Relaxed structures: In2Ga2S3Se

In In2Ga2S3Se at 3 GPa, every In atom was replaced by Na or Au. Each began in the structure of In2Ga2S3Se, and the atoms and the lattice relaxed at 3 GPa within its symmetry.

In2Ga2S3Se (P3m1), at 3 GPa, relaxed in r2SCAN+D3(BJ) (our DFT code):
{"group": "P3m1", "cell": {"a": 3.693, "c": 15.489}, "sites": [["Ga", "1a", 0, 0, 0.6749], ["Ga", "1a", 0, 0, 0.8306], ["In", "1c", "2/3", "1/3", 0.1562], ["In", "1c", "2/3", "1/3", 0.333], ["S", "1a", 0, 0, 0.0753], ["S", "1c", "2/3", "1/3", 0.6106], ["S", "1c", "2/3", "1/3", 0.8944], ["Se", "1a", 0, 0, 0.425]]}

In2Ga2S3Se (P3m1), at 3 GPa, relaxed in LDA (VASP):
{"group": "P3m1", "cell": {"a": 3.648, "c": 15.192}, "sites": [["Ga", "1a", 0, 0, 0.6741], ["Ga", "1a", 0, 0, 0.8312], ["In", "1c", "2/3", "1/3", 0.1558], ["In", "1c", "2/3", "1/3", 0.3335], ["S", "1a", 0, 0, 0.0725], ["S", "1c", "2/3", "1/3", 0.6074], ["S", "1c", "2/3", "1/3", 0.8974], ["Se", "1a", 0, 0, 0.4282]]}

In2Ga2S3Se (P3m1), at 3 GPa, relaxed in optPBE-vdW (VASP):
{"group": "P3m1", "cell": {"a": 3.753, "c": 15.7}, "sites": [["Ga", "1a", 0, 0, 0.6749], ["Ga", "1a", 0, 0, 0.8308], ["In", "1c", "2/3", "1/3", 0.156], ["In", "1c", "2/3", "1/3", 0.3328], ["S", "1a", 0, 0, 0.0751], ["S", "1c", "2/3", "1/3", 0.6099], ["S", "1c", "2/3", "1/3", 0.8952], ["Se", "1a", 0, 0, 0.4253]]}

In2Ga2S3Se (P3m1), at 3 GPa, relaxed in r2SCAN+rVV10 (VASP):
{"group": "P3m1", "cell": {"a": 3.694, "c": 15.51}, "sites": [["Ga", "1a", 0, 0, 0.675], ["Ga", "1a", 0, 0, 0.8305], ["In", "1c", "2/3", "1/3", 0.1561], ["In", "1c", "2/3", "1/3", 0.3329], ["S", "1a", 0, 0, 0.0751], ["S", "1c", "2/3", "1/3", 0.6104], ["S", "1c", "2/3", "1/3", 0.8947], ["Se", "1a", 0, 0, 0.4252]]}

In2Ga2S3Se (P3m1), at 3 GPa, relaxed in HSE06+D3(BJ) (our DFT code):
{"group": "P3m1", "cell": {"a": 3.665, "c": 15.264}, "sites": [["Ga", "1a", 0, 0, 0.6735], ["Ga", "1a", 0, 0, 0.8316], ["In", "1c", "2/3", "1/3", 0.1556], ["In", "1c", "2/3", "1/3", 0.3337], ["S", "1a", 0, 0, 0.0738], ["S", "1c", "2/3", "1/3", 0.6081], ["S", "1c", "2/3", "1/3", 0.8966], ["Se", "1a", 0, 0, 0.427]]}

In2Ga2S3Se (P3m1), at 3 GPa, relaxed in optB88-vdW (SIESTA):
{"group": "P3m1", "cell": {"a": 3.763, "c": 15.604}, "sites": [["Ga", "1a", 0, 0, 0.6746], ["Ga", "1a", 0, 0, 0.8313], ["In", "1c", "2/3", "1/3", 0.1557], ["In", "1c", "2/3", "1/3", 0.3332], ["S", "1a", 0, 0, 0.0733], ["S", "1c", "2/3", "1/3", 0.6077], ["S", "1c", "2/3", "1/3", 0.8978], ["Se", "1a", 0, 0, 0.4265]]}

Na2Ga2S3Se (P3m1), at 3 GPa, relaxed in r2SCAN+D3(BJ) (our DFT code):
{"group": "P3m1", "cell": {"a": 3.546, "c": 16.276}, "sites": [["Ga", "1a", 0, 0, 0.6808], ["Ga", "1a", 0, 0, 0.8291], ["Na", "1c", "2/3", "1/3", 0.1504], ["Na", "1c", "2/3", "1/3", 0.3319], ["S", "1a", 0, 0, 0.0598], ["S", "1c", "2/3", "1/3", 0.6157], ["S", "1c", "2/3", "1/3", 0.8933], ["Se", "1a", 0, 0, 0.4389]]}

Na2Ga2S3Se (P3m1), at 3 GPa, relaxed in rVV10 (our DFT code):
{"group": "P3m1", "cell": {"a": 3.601, "c": 16.402}, "sites": [["Ga", "1a", 0, 0, 0.6804], ["Ga", "1a", 0, 0, 0.83], ["Na", "1c", "2/3", "1/3", 0.1489], ["Na", "1c", "2/3", "1/3", 0.3324], ["S", "1a", 0, 0, 0.059], ["S", "1c", "2/3", "1/3", 0.614], ["S", "1c", "2/3", "1/3", 0.8953], ["Se", "1a", 0, 0, 0.44]]}

Na2Ga2S3Se (P3m1), at 3 GPa, relaxed in LDA (VASP):
{"group": "P3m1", "cell": {"a": 3.43, "c": 16.462}, "sites": [["Ga", "1a", 0, 0, 0.6824], ["Ga", "1a", 0, 0, 0.8274], ["Na", "1c", "2/3", "1/3", 0.1465], ["Na", "1c", "2/3", "1/3", 0.3366], ["S", "1a", 0, 0, 0.0488], ["S", "1c", "2/3", "1/3", 0.6143], ["S", "1c", "2/3", "1/3", 0.895], ["Se", "1a", 0, 0, 0.449]]}

Na2Ga2S3Se (P3m1), at 3 GPa, relaxed in HSE06+D3(BJ) (our DFT code):
{"group": "P3m1", "cell": {"a": 3.483, "c": 16.128}, "sites": [["Ga", "1a", 0, 0, 0.6801], ["Ga", "1a", 0, 0, 0.8297], ["Na", "1c", "2/3", "1/3", 0.1532], ["Na", "1c", "2/3", "1/3", 0.3292], ["S", "1a", 0, 0, 0.06], ["S", "1c", "2/3", "1/3", 0.6123], ["S", "1c", "2/3", "1/3", 0.8965], ["Se", "1a", 0, 0, 0.439]]}

Na2Ga2S3Se (P3m1), at 3 GPa, relaxed in rev-vdW-DF2 (CP2K):
{"group": "P3m1", "cell": {"a": 3.531, "c": 16.858}, "sites": [["Ga", "1a", 0, 0, 0.6831], ["Ga", "1a", 0, 0, 0.8277], ["Na", "1c", "2/3", "1/3", 0.1446], ["Na", "1c", "2/3", "1/3", 0.3374], ["S", "1a", 0, 0, 0.0489], ["S", "1c", "2/3", "1/3", 0.6163], ["S", "1c", "2/3", "1/3", 0.8935], ["Se", "1a", 0, 0, 0.4485]]}

Na2Ga2S3Se (P3m1), at 3 GPa, relaxed in optB88-vdW (SIESTA):
{"group": "P3m1", "cell": {"a": 3.6, "c": 16.428}, "sites": [["Ga", "1a", 0, 0, 0.6803], ["Ga", "1a", 0, 0, 0.8293], ["Na", "1c", "2/3", "1/3", 0.1502], ["Na", "1c", "2/3", "1/3", 0.3326], ["S", "1a", 0, 0, 0.0593], ["S", "1c", "2/3", "1/3", 0.6125], ["S", "1c", "2/3", "1/3", 0.8964], ["Se", "1a", 0, 0, 0.4394]]}

Au2Ga2S3Se (P3m1), at 3 GPa, relaxed in r2SCAN+D3(BJ) (our DFT code):
{"group": "P3m1", "cell": {"a": 3.782, "c": 14.359}, "sites": [["Au", "1c", "2/3", "1/3", 0.142], ["Au", "1c", "2/3", "1/3", 0.3339], ["Ga", "1a", 0, 0, 0.6698], ["Ga", "1a", 0, 0, 0.838], ["S", "1a", 0, 0, 0.1012], ["S", "1c", "2/3", "1/3", 0.6043], ["S", "1c", "2/3", "1/3", 0.9028], ["Se", "1a", 0, 0, 0.408]]}

Au2Ga2S3Se (P3m1), at 3 GPa, relaxed in rVV10 (our DFT code):
{"group": "P3m1", "cell": {"a": 3.845, "c": 14.505}, "sites": [["Au", "1c", "2/3", "1/3", 0.1416], ["Au", "1c", "2/3", "1/3", 0.334], ["Ga", "1a", 0, 0, 0.6694], ["Ga", "1a", 0, 0, 0.8387], ["S", "1a", 0, 0, 0.0982], ["S", "1c", "2/3", "1/3", 0.6028], ["S", "1c", "2/3", "1/3", 0.9043], ["Se", "1a", 0, 0, 0.4111]]}

Au2Ga2S3Se (P3m1), at 3 GPa, relaxed in LDA (VASP):
{"group": "P3m1", "cell": {"a": 3.75, "c": 14.042}, "sites": [["Au", "1c", "2/3", "1/3", 0.1417], ["Au", "1c", "2/3", "1/3", 0.3338], ["Ga", "1a", 0, 0, 0.6686], ["Ga", "1a", 0, 0, 0.839], ["S", "1a", 0, 0, 0.099], ["S", "1c", "2/3", "1/3", 0.6011], ["S", "1c", "2/3", "1/3", 0.9056], ["Se", "1a", 0, 0, 0.4111]]}

Au2Ga2S3Se (P3m1), at 3 GPa, relaxed in optPBE-vdW (VASP):
{"group": "P3m1", "cell": {"a": 3.836, "c": 14.649}, "sites": [["Au", "1c", "2/3", "1/3", 0.1427], ["Au", "1c", "2/3", "1/3", 0.3337], ["Ga", "1a", 0, 0, 0.6701], ["Ga", "1a", 0, 0, 0.8376], ["S", "1a", 0, 0, 0.0996], ["S", "1c", "2/3", "1/3", 0.6038], ["S", "1c", "2/3", "1/3", 0.903], ["Se", "1a", 0, 0, 0.4095]]}

Au2Ga2S3Se (P3m1), at 3 GPa, relaxed in r2SCAN+rVV10 (VASP):
{"group": "P3m1", "cell": {"a": 3.78, "c": 14.394}, "sites": [["Au", "1c", "2/3", "1/3", 0.1421], ["Au", "1c", "2/3", "1/3", 0.3336], ["Ga", "1a", 0, 0, 0.6702], ["Ga", "1a", 0, 0, 0.838], ["S", "1a", 0, 0, 0.1008], ["S", "1c", "2/3", "1/3", 0.6042], ["S", "1c", "2/3", "1/3", 0.9032], ["Se", "1a", 0, 0, 0.408]]}

Au2Ga2S3Se (P3m1), at 3 GPa, relaxed in HSE06+D3(BJ) (our DFT code):
{"group": "P3m1", "cell": {"a": 3.763, "c": 14.108}, "sites": [["Au", "1c", "2/3", "1/3", 0.1402], ["Au", "1c", "2/3", "1/3", 0.3346], ["Ga", "1a", 0, 0, 0.6681], ["Ga", "1a", 0, 0, 0.8394], ["S", "1a", 0, 0, 0.1007], ["S", "1c", "2/3", "1/3", 0.6019], ["S", "1c", "2/3", "1/3", 0.9047], ["Se", "1a", 0, 0, 0.4104]]}

Au2Ga2S3Se (P3m1), at 3 GPa, relaxed in optB88-vdW (SIESTA):
{"group": "P3m1", "cell": {"a": 3.804, "c": 14.76}, "sites": [["Au", "1c", "2/3", "1/3", 0.1439], ["Au", "1c", "2/3", "1/3", 0.3305], ["Ga", "1a", 0, 0, 0.6716], ["Ga", "1a", 0, 0, 0.8377], ["S", "1a", 0, 0, 0.092], ["S", "1c", "2/3", "1/3", 0.6025], ["S", "1c", "2/3", "1/3", 0.906], ["Se", "1a", 0, 0, 0.4157]]}
